Relaxed structures: Hf2NbSe2Te4

In Hf2NbSe2Te4, every Hf atom was replaced by Zr or Sn. Each began in the structure of Hf2NbSe2Te4, and the atoms and the lattice relaxed within its symmetry.

Zr2NbSe2Te4 (P3m1), relaxed in rev-vdW-DF2 (VASP):
{"group": "P3m1", "cell": {"a": 3.77, "c": 19.638}, "sites": [["Nb", "1a", 0, 0, 0.6606], ["Se", "1b", "1/3", "2/3", 0.4166], ["Se", "1c", "2/3", "1/3", 0.2536], ["Te", "1b", "1/3", "2/3", 0.1007], ["Te", "1b", "1/3", "2/3", 0.7519], ["Te", "1c", "2/3", "1/3", 0.5689], ["Te", "1c", "2/3", "1/3", 0.9082], ["Zr", "1a", 0, 0, 0.0046], ["Zr", "1a", 0, 0, 0.335]]}

Sn2NbSe2Te4 (P3m1), relaxed in rev-vdW-DF2 (VASP):
{"group": "P3m1", "cell": {"a": 3.871, "c": 19.464}, "sites": [["Nb", "1a", 0, 0, 0.6575], ["Se", "1b", "1/3", "2/3", 0.4207], ["Se", "1c", "2/3", "1/3", 0.2546], ["Sn", "1a", 0, 0, 0.0048], ["Sn", "1a", 0, 0, 0.3378], ["Te", "1b", "1/3", "2/3", 0.1033], ["Te", "1b", "1/3", "2/3", 0.7479], ["Te", "1c", "2/3", "1/3", 0.5673], ["Te", "1c", "2/3", "1/3", 0.9061]]}
